Computed properties of TlGaTeSe (Ama2)

This crystal was derived from TlGaTe2 (I4/mcm) by replacing 50% of the Te by Se in an ordered pattern, then rearranging the Te and Se atoms into a pattern of space group Ama2.

Our DFT code relaxed the cell in PBEsol, with our DFT code's soft PAW datasets, plane waves to 420 eV, Gaussian smearing of 0.02 eV. That geometry also served for the hybrid HSE06@PBE (GPAW). A copy was also relaxed with the machine-learned potential MACE-MPA-0.

Computing times, on virtual CPUs of a shared Intel Xeon (Granite Rapids) server
Method | k-points | One run
PBEsol (our DFT code) | 4×3×3 | 4 min on 1 CPU
r2SCAN (our DFT code) | 4×3×3 | 2 min on 1 CPU
HSE06@PBE (GPAW) | 2×2×2 | not given
MACE-MPA-0 | n/a | under 1 s on 1 CPU
One run is the wall time to compute the 16-atom cell from scratch, at fixed geometry with those k-points, plus any analysis of its bands, orbitals and charges, which differs between methods.

Spin-orbit coupling is left out of the properties listed below, though the crystal holds Te and Tl.

The crystal is orthorhombic (Ama2). Its primitive cell in POSCAR format:
TlGaTeSe
1.0
0 0 -6.5693
-0.0433 8.1841 0
8.1841 -0.0433 0
Ga Te Se Tl
4 4 4 4
Direct
0.7502 0.488 0.9952
0.2502 0.9866 0.4966
0.7498 0.9866 0.4966
0.2498 0.488 0.9952
0 0.668 0.1756
0.5 0.167 0.6766
0 0.1658 0.3201
0.5 0.3115 0.1744
0.5 0.6468 0.8409
0 0.8323 0.6554
0.5 0.8255 0.3428
0 0.3342 0.8341
0.75 0.9809 0.9895
0.25 0.5002 0.5088
0.25 0.9809 0.9895
0.75 0.5002 0.5088

At 0 K, MACE-MPA-0 finds it unstable, with imaginary vibration at the zone centre (down to 26i cm⁻¹). In PBEsol another ordering, of space group P4/mbm, lies 3 meV/atom lower.

Property | PBEsol | HSE06@PBE | MACE-MPA-0
Band gap (eV) | 0.27 | 0.73 | n/a
Formation energy (eV/atom) | −0.422 | n/a | −0.481
Volume per atom (Å³) | 27.50 | n/a | 30.61

The PBEsol gap is so narrow that the bands may be crossed or inverted.